Relaxed structures: PtSn4

Films of PtSn4 with (001) faces were cut to different thicknesses. Each has the bulk's composition, and bare surfaces. The in-plane lattice was held at the bulk's, and all atoms relaxed.

The (001) surface of PtSn4 (Ccce), 6.4 Å film, relaxed in PBEsol (GPAW):
10
Lattice="6.545 -0.002 0 -3.148 5.5965 0 0 0 18.3177" pbc="T T F"
Sn 0.537 1.766 6.69
Sn 2.86 3.829 6.69
Pt -1.574 2.798 7.855
Sn 4.721 0.213 8.431
Sn -1.324 5.382 8.431
Sn 0.25 2.583 9.887
Sn 3.147 3.011 9.887
Pt 0 0 10.463
Sn 4.434 1.03 11.627
Sn -1.037 4.564 11.627

The (001) surface of PtSn4 (Ccce), 9.6 Å film, relaxed in PBEsol (GPAW):
15
Lattice="6.545 -0.002 0 -3.148 5.5965 0 0 0 21.5128" pbc="T T F"
Sn 0.503 1.8 6.595
Sn 2.894 3.794 6.595
Pt -1.574 2.798 7.857
Sn 4.792 0.162 8.494
Sn -1.395 5.433 8.494
Sn 0.279 2.519 9.79
Sn 3.118 3.075 9.79
Pt 0 0 10.756
Sn 4.247 1.068 11.723
Sn -0.85 4.527 11.723
Sn 0.77 1.583 13.019
Sn 2.627 4.011 13.019
Pt -1.574 2.798 13.655
Sn 4.745 0.503 14.918
Sn -1.348 5.092 14.918

The (001) surface of PtSn4 (Ccce), 12.8 Å film, relaxed in PBEsol (GPAW):
20
Lattice="6.545 -0.002 0 -3.148 5.5965 0 0 0 24.7079" pbc="T T F"
Sn 0.486 1.767 6.576
Sn 2.911 3.828 6.576
Pt -1.574 2.798 7.852
Sn 4.811 0.169 8.531
Sn -1.414 5.426 8.531
Sn 0.29 2.505 9.749
Sn 3.107 3.09 9.749
Pt 0 0 10.809
Sn 4.23 1.144 11.787
Sn -0.833 4.45 11.787
Sn 0.741 1.652 12.921
Sn 2.656 3.942 12.921
Pt -1.574 2.798 13.898
Sn 4.681 0.292 14.958
Sn -1.284 5.303 14.958
Sn 0.16 2.627 16.176
Sn 3.237 2.967 16.176
Pt 0 0 16.856
Sn 4.485 1.03 18.132
Sn -1.088 4.565 18.132
